Relaxed structures: Sc3AlIn2N6

The amount of O in Sc3AlIn2N6 was varied, by putting it in place of one N atom (next to 1 Al, 4 In and 1 Sc) in cells of 24 and 12 atoms. In each cell the atoms and the lattice relaxed.

O substituting for N (next to 1 Al, 4 In and 1 Sc) in Sc3AlIn2N6 (Cm), 8.33% O, relaxed in r2SCAN (VASP):
24
Lattice="-1.8437 -3.1799 5.205 -1.8432 3.1796 5.205 -6.402 1.5894 -5.1877" pbc="T T T"
Al -6.403 1.593 -5.171
N -5.8 1.591 -3.14
N -3.764 0 -1.26
Sc -5.251 1.593 -0.851
N -6.85 0.028 -0.367
N -6.845 3.152 -0.369
Al -8.188 1.587 0.157
Sc -3.062 0.001 0.801
N -4.537 1.583 1.259
Sc -6.104 -0.006 1.722
Sc -6.114 3.186 1.718
N -7.598 1.588 2.083
In -9.12 0.018 2.628
In -9.118 3.161 2.629
O -2.448 -0.001 3.071
In -4.022 -1.612 3.49
In -4.021 1.611 3.488
N -5.57 -0.001 3.936
Sc -7.08 1.585 4.354
N -3.228 -1.573 5.607
N -3.225 1.571 5.606
Sc -4.876 -0.002 6.049
N -6.388 1.595 6.462
N -4.261 0.001 8.387

O substituting for N (next to 1 Al, 4 In and 1 Sc) in Sc3AlIn2N6 (Cm), 8.33% O, relaxed in PBEsol (Quantum ESPRESSO):
24
Lattice="-1.8388 -3.1663 5.1641 -1.8381 3.1657 5.164 -6.3542 1.5824 -5.1362" pbc="T T T"
Al -6.353 1.586 -5.121
N -5.741 1.584 -3.103
N -3.75 0 -1.239
Sc -5.217 1.587 -0.842
N -6.789 0.02 -0.358
N -6.783 3.146 -0.36
Al -8.148 1.579 0.108
Sc -3.046 0 0.787
N -4.507 1.573 1.247
Sc -6.066 -0.004 1.712
Sc -6.079 3.169 1.709
N -7.537 1.581 2.067
In -9.055 0.023 2.612
In -9.053 3.141 2.614
O -2.414 -0.001 3.153
In -4.013 -1.606 3.46
In -4.012 1.605 3.46
N -5.551 -0.001 3.916
Sc -7.044 1.576 4.325
N -3.233 -1.577 5.573
N -3.23 1.574 5.573
Sc -4.856 -0.002 6.008
N -6.351 1.591 6.41
N -4.251 0 8.321

O substituting for N (next to 1 Al, 4 In and 1 Sc) in Sc3AlIn2N6 (Cm), 16.7% O, relaxed in r2SCAN (VASP):
12
Lattice="0 3.1859 0 -1.872 0 5.1808 6.4295 -1.593 5.1384" pbc="T T T"
Al 0.039 0 0.072
N 0.62 0 2.023
In -0.847 1.593 2.576
In 4.205 0 3.453
N 2.663 1.593 3.903
Sc 1.152 0 4.309
N -0.491 1.593 4.771
N 5.041 0 5.53
Sc 3.33 1.593 5.957
N 1.871 0 6.431
Sc 0.289 1.593 6.862
O 3.98 1.593 8.3

O substituting for N (next to 1 Al, 4 In and 1 Sc) in Sc3AlIn2N6 (Cm), 16.7% O, relaxed in PBEsol (Quantum ESPRESSO):
12
Lattice="0 3.1676 0 -1.8599 0 5.1496 6.386 -1.5838 5.1067" pbc="T T T"
Al 0.038 0 0.067
N 0.629 0 2.019
In -0.836 1.584 2.562
In 4.168 0 3.427
N 2.633 1.584 3.882
Sc 1.142 0 4.282
N -0.475 1.584 4.746
N 4.998 0 5.5
Sc 3.305 1.584 5.916
N 1.857 0 6.381
Sc 0.291 1.584 6.821
O 3.951 1.584 8.251
